Relaxed structures: In4Al2As5Sb

In In4Al2As5Sb, one Al atom in 4 (site 1 of 2) was replaced by Ge or Sn. All runs used one cell of 24 atoms, in which the atoms and the lattice relaxed.

In4Al2As5Sb (P1), relaxed in r2SCAN (VASP):
24
Lattice="-2.4639 -4.2672 6.9803 -2.4642 4.2669 6.98 -8.6225 2.1341 -6.9796" pbc="T T T"
In -7.446 0 -2.601
As -7.083 2.134 -1.098
In -4.56 2.134 -0.431
As -10.966 2.134 -0.096
Al -8.637 2.134 0.849
Sb -4.077 0 1.173
In -1.471 0 2.059
As -8.317 0 2.216
As -8.317 4.267 2.216
In -5.841 -0.001 3.271
In -5.841 4.266 3.271
As -1.31 -2.133 3.603
As -1.31 2.134 3.603
In -9.91 0 4.379
As -5.202 -2.134 4.692
As -5.202 2.133 4.692
Al -2.841 -2.133 5.562
Al -2.841 2.134 5.562
As -9.547 2.134 5.882
In -7.024 2.133 6.549
As -13.431 2.134 6.885
Al -11.101 2.134 7.829
Sb -6.541 0 8.154
In -3.936 0 9.039

In4Al2As5Sb (P1), relaxed in PBEsol (VASP):
24
Lattice="-2.4574 -4.2502 6.9787 -2.4578 4.2496 6.9782 -8.6132 2.1258 -6.9826" pbc="T T T"
In -7.439 0 -2.607
As -7.072 2.125 -1.102
In -4.557 2.127 -0.443
As -10.949 2.126 -0.099
Al -8.621 2.125 0.853
Sb -4.069 0.002 1.178
In -1.462 0 2.052
As -8.304 0 2.222
As -8.304 4.25 2.221
In -5.838 -0.002 3.267
In -5.839 4.248 3.267
As -1.306 -2.125 3.596
As -1.307 2.125 3.596
In -9.897 0 4.372
As -5.195 -2.126 4.687
As -5.196 2.124 4.687
Al -2.834 -2.125 5.564
Al -2.834 2.125 5.564
As -9.53 2.125 5.876
In -7.015 2.126 6.536
As -13.407 2.126 6.88
Al -11.079 2.125 7.831
Sb -6.527 0.001 8.157
In -3.919 0 9.031

Ge substituting for Al (site 1 of 2) in In4Al2As5Sb (P1), 1 in 4, relaxed in r2SCAN (VASP):
24
Lattice="-2.4616 -4.2984 6.9878 -2.4631 4.3238 7.0027 -8.6205 2.145 -6.9921" pbc="T T T"
In -7.456 -0.007 -2.617
As -7.078 2.147 -1.127
In -4.555 2.154 -0.443
As -10.961 2.147 -0.109
Al -8.631 2.158 0.828
Ge -8.63 -2.134 0.901
Sb -4.084 0.015 1.174
In -1.468 0.005 2.066
As -8.301 4.232 2.23
As -8.299 0.111 2.258
In -5.822 0.043 3.305
In -5.824 4.296 3.303
As -1.315 -2.159 3.582
As -1.317 2.162 3.599
In -9.92 0.013 4.392
As -5.202 -2.148 4.676
As -5.195 2.169 4.749
Al -2.836 -2.136 5.55
Al -2.823 2.151 5.579
As -9.556 2.161 5.887
In -7.032 2.168 6.607
As -13.448 2.17 6.877
Sb -6.547 -0.006 8.166
In -3.929 0.012 9.045

Ge substituting for Al (site 1 of 2) in In4Al2As5Sb (P1), 1 in 4, relaxed in PBEsol (VASP):
24
Lattice="-2.4526 -4.286 6.9682 -2.4537 4.3128 6.9841 -8.594 2.1378 -6.9748" pbc="T T T"
In -7.432 -0.007 -2.613
As -7.051 2.138 -1.127
In -4.533 2.147 -0.451
As -10.924 2.14 -0.11
Al -8.597 2.15 0.83
Ge -8.601 -2.124 0.903
Sb -4.071 0.019 1.172
In -1.461 0.005 2.056
As -8.273 4.235 2.221
As -8.273 0.095 2.254
In -5.804 0.046 3.297
In -5.808 4.283 3.292
As -1.311 -2.153 3.564
As -1.316 2.157 3.582
In -9.892 0.011 4.382
As -5.18 -2.143 4.651
As -5.188 2.165 4.739
Al -2.823 -2.13 5.539
Al -2.816 2.148 5.569
As -9.527 2.155 5.871
In -7.014 2.163 6.598
As -13.397 2.165 6.86
Sb -6.524 -0.011 8.143
In -3.914 0.013 9.015

Sn substituting for Al (site 1 of 2) in In4Al2As5Sb (P1), 1 in 4, relaxed in r2SCAN (VASP):
24
Lattice="-2.4645 -4.3466 7.0262 -2.4689 4.3412 7.0213 -8.6584 2.1805 -7.0334" pbc="T T T"
In -7.499 0.001 -2.624
As -7.103 2.176 -1.155
In -4.576 2.172 -0.449
As -11.01 2.171 -0.134
Al -8.671 2.173 0.79
Sn -8.662 -2.163 0.962
Sb -4.114 0.025 1.178
In -1.494 0.001 2.079
As -8.319 0.203 2.296
As -8.298 4.15 2.295
In -5.837 0.037 3.327
In -5.805 4.298 3.324
As -1.323 -2.179 3.589
As -1.323 2.176 3.598
In -9.971 0.008 4.412
As -5.235 -2.17 4.689
As -5.186 2.163 4.761
Al -2.862 -2.151 5.552
Al -2.826 2.147 5.584
As -9.519 2.179 5.851
In -7.011 2.177 6.632
Sb -6.564 -0.019 8.187
In -3.939 -0.008 9.078
As -4.935 0.006 13.879

Sn substituting for Al (site 1 of 2) in In4Al2As5Sb (P1), 1 in 4, relaxed in PBEsol (VASP):
24
Lattice="-2.4571 -4.3319 7.0116 -2.4613 4.326 7.0065 -8.6373 2.1729 -7.0206" pbc="T T T"
In -7.481 0.002 -2.622
As -7.08 2.167 -1.157
In -4.561 2.161 -0.45
As -10.984 2.162 -0.133
Al -8.646 2.164 0.788
Sn -8.642 -2.156 0.958
Sb -4.103 0.026 1.181
In -1.487 0.001 2.073
As -8.297 0.191 2.296
As -8.272 4.145 2.292
In -5.825 0.034 3.321
In -5.789 4.284 3.315
As -1.319 -2.173 3.576
As -1.32 2.17 3.585
In -9.946 0.007 4.403
As -5.221 -2.164 4.675
As -5.177 2.156 4.747
Al -2.854 -2.142 5.543
Al -2.819 2.139 5.576
As -9.491 2.172 5.836
In -6.992 2.171 6.619
Sb -6.547 -0.021 8.169
In -3.929 -0.008 9.055
As -4.921 0.007 13.853
